Crystal record: Rb2Al2As2O (C2/m)

This crystal was modelled from Cs2In2As2O (C2/m) by replacing Cs by Rb, then replacing In by Al.

How was it computed?
Structure relaxed by HSE06 in the program VASP. Relaxed separately: r2SCAN (VASP) and the machine-learned potential MACE-MPA-0.

Computing times, on virtual CPUs of a shared Intel Xeon server
Method | k-points | One run
HSE06 (VASP) | 3×3×2 | 2.1 min on 4 CPUs
r2SCAN (VASP) | 6×6×4 | 3.9 min on 2 CPUs
LAK (VASP) | 6×6×4 | 4 min on 2 CPUs
revM11 (VASP) | 4×4×2 | 5.1 min on 8 CPUs
MACE-MPA-0 | n/a | under 1 s on 1 CPU
One run is the wall time to compute the 7-atom cell from scratch, at fixed geometry with those k-points, plus any analysis of its bands, orbitals and charges, which differs between methods. Semilocal runs correct the energies, forces and stresses of HSE06 (VASP) for a coarse k-mesh, and a single run's time leaves them out.

Optical values are for the mean permittivity over polarisations, from direct transitions, broadened by 0.1 eV or more, and lack excitons, local fields and phonons. They have a k-mesh of their own (10×10×6), which can leave them a few per cent off. For HSE06 they come from its own bands, often on a coarser mesh. The onset of absorption is not the band gap. In tests on known crystals, it was typically 23% too low in PBEsol and 8% too low in r2SCAN, but 9% too high with the hybrid HSE06. The HSE06 k-mesh is coarse, which can put its gap about 0.1 eV off.

Where are the atoms?
The crystal is monoclinic (C2/m). Its primitive cell in JSON:
{"lattice_angstrom": [[5.8587, -2.0225, -0.0924], [5.8587, 2.0225, -0.0924], [-3.99, 0.0, 7.2755]], "species": ["O", "As", "As", "Al", "Al", "Rb", "Rb"], "fractional": [[0.0, 0.0, 0.0], [0.2062, 0.2062, 0.7786], [0.7938, 0.7938, 0.2214], [0.1642, 0.1642, 0.0494], [0.8358, 0.8358, 0.9506], [0.4369, 0.4369, 0.6607], [0.5631, 0.5631, 0.3393]]}

What does the calculation predict?
Property | Method and value
Band gap (eV) | HSE06 gives 2.62, r2SCAN gives 2.31
Formation energy (eV/atom) | HSE06 gives −1.236, r2SCAN gives −1.323, MACE-MPA-0 gives −1.111
Volume per atom (Å³) | HSE06 gives 24.42, r2SCAN gives 24.19, MACE-MPA-0 gives 24.60
Onset of strong absorption (10 per μm), in eV | HSE06 gives 3.57, r2SCAN gives 3.24

In HSE06 the gap is direct; the valence edge is mainly As p; the conduction edge is mainly As s and Al s. revM11 typically makes a semiconductor's gap 4.3 eV too wide. The hybrid revM11 in the program VASP disagrees on the band gap, giving 6.72 eV.

What is known of its stability?
At 0 K, PBEsol in the program VASP finds no imaginary vibration at the zone centre.